Relaxed structures: ZnSiAs2

Biaxial strain was applied to ZnSiAs2 in the (100) plane. Positive strain is tensile. Indices refer to the conventional cell of the ordered crystal (I-42d). The atoms and the rest of the lattice relaxed, so that the only stress is the imposed one.

ZnSiAs2 (I-42d), relaxed in PBEsol+U (VASP):
{"group": "I-42d", "cell": {"a": 5.572, "c": 10.891}, "sites": [["As", "8d", 0.2419, 0.25, 0.625], ["Si", "4b", 0, 0, 0.5], ["Zn", "4a", 0, 0, 0]]}

ZnSiAs2 (I-42d), -1% biaxial strain in the (100) plane, relaxed in PBEsol (Quantum ESPRESSO) (doubtful):
{"group": "I2_12_12_1", "cell": {"a": 5.534, "b": 5.644, "c": 10.81}, "sites": [["As", "4a", 0.2405, 0, 0.25], ["As", "4b", 0.25, 0.4886, 0], ["Si", "4c", 0, 0.25, 0.1253], ["Zn", "4c", 0, 0.25, 0.6245]]}

ZnSiAs2 (I-42d), -1% biaxial strain in the (100) plane, relaxed in PBEsol+U (VASP):
{"group": "I2_12_12_1", "cell": {"a": 5.517, "b": 5.625, "c": 10.782}, "sites": [["As", "4a", 0.2431, 0, 0.25], ["As", "4b", 0.25, 0.4909, 0], ["Si", "4c", 0, 0.25, 0.1254], ["Zn", "4c", 0, 0.25, 0.6244]]}

ZnSiAs2 (I-42d), -2% biaxial strain in the (100) plane, relaxed in PBEsol (Quantum ESPRESSO) (doubtful):
{"group": "I2_12_12_1", "cell": {"a": 5.478, "b": 5.698, "c": 10.701}, "sites": [["As", "4a", 0.2415, 0, 0.25], ["As", "4b", 0.25, 0.4876, 0], ["Si", "4c", 0, 0.25, 0.1257], ["Zn", "4c", 0, 0.25, 0.6239]]}

ZnSiAs2 (I-42d), -2% biaxial strain in the (100) plane, relaxed in PBEsol+U (VASP):
{"group": "I2_12_12_1", "cell": {"a": 5.461, "b": 5.677, "c": 10.673}, "sites": [["As", "4a", 0.2443, 0, 0.25], ["As", "4b", 0.25, 0.4898, 0], ["Si", "4c", 0, 0.25, 0.1258], ["Zn", "4c", 0, 0.25, 0.6237]]}

ZnSiAs2 (I-42d), -3% biaxial strain in the (100) plane, relaxed in PBEsol (Quantum ESPRESSO) (doubtful):
{"group": "I2_12_12_1", "cell": {"a": 5.422, "b": 5.753, "c": 10.592}, "sites": [["As", "4a", 0.2426, 0, 0.25], ["As", "4b", 0.25, 0.4865, 0], ["Si", "4c", 0, 0.25, 0.1262], ["Zn", "4c", 0, 0.25, 0.6232]]}

ZnSiAs2 (I-42d), -3% biaxial strain in the (100) plane, relaxed in PBEsol+U (VASP):
{"group": "I2_12_12_1", "cell": {"a": 5.405, "b": 5.728, "c": 10.564}, "sites": [["As", "4a", 0.2455, 0, 0.25], ["As", "4b", 0.25, 0.4888, 0], ["Si", "4c", 0, 0.25, 0.1262], ["Zn", "4c", 0, 0.25, 0.6231]]}

ZnSiAs2 (I-42d), -3% biaxial strain in the (100) plane, other dimensions held, relaxed in PBEsol (Quantum ESPRESSO) (doubtful):
{"group": "I2_12_12_1", "cell": {"a": 5.422, "b": 5.59, "c": 10.592}, "sites": [["As", "4a", 0.2421, 0, 0.25], ["As", "4b", 0.25, 0.489, 0], ["Si", "4c", 0, 0.25, 0.1256], ["Zn", "4c", 0, 0.25, 0.6241]]}

ZnSiAs2 (I-42d), -3% biaxial strain in the (100) plane, other dimensions held, relaxed in PBEsol+U (VASP):
{"group": "I2_12_12_1", "cell": {"a": 5.405, "b": 5.572, "c": 10.564}, "sites": [["As", "4a", 0.2451, 0, 0.25], ["As", "4b", 0.25, 0.4914, 0], ["Si", "4c", 0, 0.25, 0.1257], ["Zn", "4c", 0, 0.25, 0.6239]]}
